Relaxed structures: Ag3Cu2Al

One point defect at a time was put into Ag3Cu2Al: Cu vacancy (site 1 of 2); Al-on-Cu antisite (site 2 of 2). The perfect cell has 24 atoms. Its lattice was held, and the atoms relaxed.

Ag3Cu2Al (P3m1), relaxed in r2SCAN (VASP):
{"group": "P3m1", "cell": {"a": 2.833, "c": 13.107}, "sites": [["Ag", "1a", 0, 0, 0.0167], ["Ag", "1a", 0, 0, 0.4882], ["Ag", "1b", "1/3", "2/3", 0.8314], ["Al", "1c", "2/3", "1/3", 0.6602], ["Cu", "1b", "1/3", "2/3", 0.3229], ["Cu", "1c", "2/3", "1/3", 0.1807]]}

Ag3Cu2Al (P3m1), relaxed in PBEsol (VASP):
{"group": "P3m1", "cell": {"a": 2.811, "c": 13.0}, "sites": [["Ag", "1a", 0, 0, 0.8321], ["Ag", "1c", "2/3", "1/3", 0.0159], ["Ag", "1c", "2/3", "1/3", 0.4886], ["Al", "1b", "1/3", "2/3", 0.6608], ["Cu", "1a", 0, 0, 0.3231], ["Cu", "1b", "1/3", "2/3", 0.1795]]}

A neutral Cu vacancy (site 1 of 2) in Ag3Cu2Al (P3m1), 24-atom cell, relaxed in r2SCAN (VASP):
{"group": "P3m1", "cell": {"a": 5.666, "c": 13.107}, "sites": [["Ag", "1a", 0, 0, 0.8293], ["Ag", "1b", "1/3", "2/3", 0.0242], ["Ag", "1b", "1/3", "2/3", 0.486], ["Ag", "3d", 0.0009, 0.5005, 0.833], ["Ag", "3d", 0.3323, 0.1662, 0.4833], ["Ag", "3d", 0.3328, 0.1664, 0.0178], ["Al", "1c", "2/3", "1/3", 0.6602], ["Al", "3d", 0.1671, 0.3343, 0.6577], ["Cu", "1c", "2/3", "1/3", 0.1826], ["Cu", "3d", 0.0052, 0.5026, 0.3213], ["Cu", "3d", 0.1548, 0.3097, 0.1852]]}

A neutral Cu vacancy (site 1 of 2) in Ag3Cu2Al (P3m1), 24-atom cell, relaxed in PBEsol (VASP):
{"group": "P3m1", "cell": {"a": 5.623, "c": 13.0}, "sites": [["Ag", "1a", 0, 0, 0.8304], ["Ag", "1b", "1/3", "2/3", 0.0221], ["Ag", "1b", "1/3", "2/3", 0.4866], ["Ag", "3d", 0.0008, 0.5004, 0.8336], ["Ag", "3d", 0.3321, 0.1661, 0.4841], ["Ag", "3d", 0.3328, 0.1664, 0.017], ["Al", "1c", "2/3", "1/3", 0.6607], ["Al", "3d", 0.167, 0.3341, 0.6585], ["Cu", "1c", "2/3", "1/3", 0.1813], ["Cu", "3d", 0.004, 0.502, 0.3219], ["Cu", "3d", 0.1571, 0.3142, 0.1835]]}

A neutral Al-on-Cu antisite (site 2 of 2) in Ag3Cu2Al (P3m1), 24-atom cell, relaxed in r2SCAN (VASP):
{"group": "P3m1", "cell": {"a": 5.666, "c": 13.107}, "sites": [["Ag", "1b", "1/3", "2/3", 0.8308], ["Ag", "1c", "2/3", "1/3", 0.0151], ["Ag", "1c", "2/3", "1/3", 0.4914], ["Ag", "3d", 0.1666, 0.3333, 0.4879], ["Ag", "3d", 0.167, 0.3341, 0.0157], ["Ag", "3d", 0.333, 0.1665, 0.8305], ["Al", "1a", 0, 0, 0.1824], ["Al", "1a", 0, 0, 0.6593], ["Al", "3d", 0.0006, 0.5003, 0.6602], ["Cu", "1b", "1/3", "2/3", 0.3233], ["Cu", "3d", 0.3428, 0.1714, 0.3243], ["Cu", "3d", 0.5, 0.0001, 0.1806]]}

A neutral Al-on-Cu antisite (site 2 of 2) in Ag3Cu2Al (P3m1), 24-atom cell, relaxed in PBEsol (VASP):
{"group": "P3m1", "cell": {"a": 5.623, "c": 13.0}, "sites": [["Ag", "1b", "1/3", "2/3", 0.8311], ["Ag", "1c", "2/3", "1/3", 0.0144], ["Ag", "1c", "2/3", "1/3", 0.4919], ["Ag", "3d", 0.1666, 0.3333, 0.4883], ["Ag", "3d", 0.1671, 0.3343, 0.0149], ["Ag", "3d", 0.333, 0.1665, 0.8312], ["Al", "1a", 0, 0, 0.1811], ["Al", "1a", 0, 0, 0.6599], ["Al", "3d", 0.0006, 0.5003, 0.6607], ["Cu", "1b", "1/3", "2/3", 0.3235], ["Cu", "3d", 0.3422, 0.1711, 0.3247], ["Cu", "3d", 0.5002, 0.0005, 0.1795]]}
